Relaxed structures: BiNbO4

In BiNbO4, one Bi atom in 8 was replaced by Ge, Sb or Pb. All runs used one cell of 48 atoms, in which the atoms and the lattice relaxed.

Ge substituting for Bi in BiNbO4 (Pnna), 1 in 8, spin-polarized, relaxed in PBEsol:
{"group": "C2", "cell": {"a": 11.329, "b": 9.97, "c": 11.693, "beta": 90.68}, "sites": [["Bi", "2a", 0, 0.2591, 0], ["Bi", "2b", 0, 0.2418, 0.5], ["Bi", "2b", 0, 0.7328, 0.5], ["Bi", "4c", 0.2475, 0.486, 0.998], ["Bi", "4c", 0.2494, 0.0129, 0.499], ["Ge", "2a", 0, 0.8138, 0], ["Nb", "4c", 0.0531, 0.0026, 0.7471], ["Nb", "4c", 0.0546, 0.4973, 0.7499], ["Nb", "4c", 0.1928, 0.7467, 0.2474], ["Nb", "4c", 0.1968, 0.2495, 0.2505], ["O", "4c", 0.0482, 0.6246, 0.1981], ["O", "4c", 0.0495, 0.1306, 0.1939], ["O", "4c", 0.0512, 0.8734, 0.3068], ["O", "4c", 0.0513, 0.3695, 0.3086], ["O", "4c", 0.0808, 0.9234, 0.9043], ["O", "4c", 0.0845, 0.0858, 0.5992], ["O", "4c", 0.0864, 0.5777, 0.5967], ["O", "4c", 0.0874, 0.4096, 0.8991], ["O", "4c", 0.152, 0.8299, 0.0941], ["O", "4c", 0.1641, 0.6653, 0.3996], ["O", "4c", 0.1652, 0.3324, 0.0991], ["O", "4c", 0.1661, 0.1699, 0.4031], ["O", "4c", 0.1962, 0.8781, 0.6962], ["O", "4c", 0.202, 0.1203, 0.8102], ["O", "4c", 0.2022, 0.3744, 0.6943], ["O", "4c", 0.2029, 0.6165, 0.8035]]}

Sb substituting for Bi in BiNbO4 (Pnna), 1 in 8, relaxed in PBEsol:
{"group": "C2", "cell": {"a": 11.355, "b": 9.971, "c": 11.689, "beta": 90.05}, "sites": [["Bi", "2a", 0, 0.2608, 0], ["Bi", "2b", 0, 0.2378, 0.5], ["Bi", "2b", 0, 0.7361, 0.5], ["Bi", "4c", 0.2472, 0.4872, 0.9973], ["Bi", "4c", 0.2497, 0.5135, 0.5013], ["Nb", "4c", 0.0518, 0.4988, 0.7496], ["Nb", "4c", 0.0518, 0.0009, 0.7491], ["Nb", "4c", 0.1975, 0.749, 0.2498], ["Nb", "4c", 0.198, 0.2497, 0.2493], ["O", "4c", 0.0516, 0.8725, 0.3068], ["O", "4c", 0.0517, 0.3692, 0.3071], ["O", "4c", 0.0521, 0.1281, 0.1926], ["O", "4c", 0.0532, 0.6259, 0.1985], ["O", "4c", 0.0818, 0.9192, 0.9039], ["O", "4c", 0.0843, 0.0835, 0.5994], ["O", "4c", 0.0847, 0.581, 0.5978], ["O", "4c", 0.0854, 0.4142, 0.8999], ["O", "4c", 0.1601, 0.8339, 0.0989], ["O", "4c", 0.1657, 0.1678, 0.4012], ["O", "4c", 0.1658, 0.3315, 0.0979], ["O", "4c", 0.166, 0.6684, 0.4018], ["O", "4c", 0.1973, 0.8784, 0.6963], ["O", "4c", 0.1977, 0.1229, 0.8087], ["O", "4c", 0.1988, 0.6192, 0.8056], ["O", "4c", 0.1992, 0.3775, 0.6919], ["Sb", "2a", 0, 0.7808, 0]]}

Pb substituting for Bi in BiNbO4 (Pnna), 1 in 8, relaxed in PBEsol:
{"group": "C2", "cell": {"a": 11.405, "b": 9.999, "c": 11.625, "beta": 90.6}, "sites": [["Bi", "2a", 0, 0.2621, 0], ["Bi", "2b", 0, 0.2357, 0.5], ["Bi", "2b", 0, 0.7366, 0.5], ["Bi", "4c", 0.2486, 0.4866, 0.0027], ["Bi", "4c", 0.2494, 0.5137, 0.4976], ["Nb", "4c", 0.0504, 0.5002, 0.7501], ["Nb", "4c", 0.0508, 0.9999, 0.7504], ["Nb", "4c", 0.2, 0.7521, 0.2492], ["Nb", "4c", 0.2, 0.2488, 0.2512], ["O", "4c", 0.0497, 0.6295, 0.1857], ["O", "4c", 0.0504, 0.1315, 0.1957], ["O", "4c", 0.0548, 0.8729, 0.306], ["O", "4c", 0.057, 0.3779, 0.3084], ["O", "4c", 0.0842, 0.4145, 0.8997], ["O", "4c", 0.0853, 0.5836, 0.5994], ["O", "4c", 0.0857, 0.0818, 0.5984], ["O", "4c", 0.0879, 0.9205, 0.8999], ["O", "4c", 0.1622, 0.6657, 0.3985], ["O", "4c", 0.1651, 0.3315, 0.0998], ["O", "4c", 0.1653, 0.1681, 0.4026], ["O", "4c", 0.1688, 0.8345, 0.099], ["O", "4c", 0.1932, 0.3751, 0.6919], ["O", "4c", 0.1949, 0.8753, 0.6908], ["O", "4c", 0.1995, 0.6192, 0.8056], ["O", "4c", 0.2002, 0.1201, 0.8054], ["Pb", "2a", 0, 0.7598, 0]]}
